Crystal record: Fe4CoNi3B4 (Amm2)

Fe4CoNi3B4 was derived from Co5Ni3B4 (Amm2; itself made from Co2B by substitution) by replacing 80% of the Co by Fe in an ordered pattern.

How was it computed?
PBEsol: plane-wave DFT (VASP), gave the structure
MACE-MPA-0: machine-learned potential, relaxed for itself
r2SCAN: meta-GGA DFT (VASP), at the PBEsol geometry

Computing times, on virtual CPUs of a shared Intel Xeon server
Method | k-points | One run
PBEsol (VASP) | 4×8×8 | not given
r2SCAN (VASP) | 4×8×8 | not given
MACE-MPA-0 | n/a | under 1 s on 1 CPU
PBEsol+DMFT (w2dynamics) | 10×10×6 | 17 min on 16 CPUs
One run is the wall time to compute the 12-atom cell from scratch, at fixed geometry with those k-points, plus any analysis of its bands, orbitals and charges, which differs between methods. DMFT's k-points and times are for primitive cells, which can have fewer atoms, and one run covers its bands and all the iterations of its loop.

Bulk Fe4CoNi3B4 was computed with parallel spins. At its relaxed geometry under PBEsol, one antiparallel start ends about 130 meV per magnetic atom higher, and no other order was tried.

Where are the atoms?
The crystal is orthorhombic (Amm2). Its primitive cell in POSCAR format:
Fe4CoNi3B4
1.0
7.001 0 0
0 2.0855 3.518
0 -2.0855 3.518
B Fe Co Ni
4 4 1 3
Direct
0.7539 0.2538 0.7463
0.7539 0.7463 0.2538
0.2461 0.7463 0.2538
0.2461 0.2538 0.7463
0.3372 0.751 0.751
0.6628 0.751 0.751
0.5 0.4176 0.4176
0 0.9133 0.9133
0 0.5862 0.5862
0.5 0.0842 0.0842
0.8314 0.2483 0.2483
0.1686 0.2483 0.2483

What does the calculation predict?
Method | Formation energy (eV/atom) | Spin moment per atom (μB) | Volume per atom (Å³) | Bulk modulus (GPa)
PBEsol | −0.332 | 0.67 | 8.56 | n/a
MACE-MPA-0 | −0.265 | n/a | 8.89 | 230
r2SCAN | n/a | 0.92 | n/a | n/a

It has no band gap in PBEsol, and the states at the Fermi level are mainly Fe d and Ni d. Dynamical mean-field theory (PBEsol+DMFT in w2dynamics; U = 7.3 eV and J = 0.88 eV on Co d; U = 6.6 eV and J = 0.82 eV on Fe d; U = 8.5 eV and J = 0.93 eV on Ni d) describes the paramagnet at 600 K. Such results depend on U and J. The paramagnet is a metal whose quasiparticles are damped, so its mass enhancement is rough. It has a mass enhancement of 2.3 and unscreened d moments of up to 1.1 μB.

What is known of its stability?
At 0 K, MACE-MPA-0 finds no imaginary vibration in a supercell of 48 atoms. Its PBEsol energy of mixing from Co5Ni3B4 and Fe5Ni3B4 in the Amm2 structure is −3 meV/atom.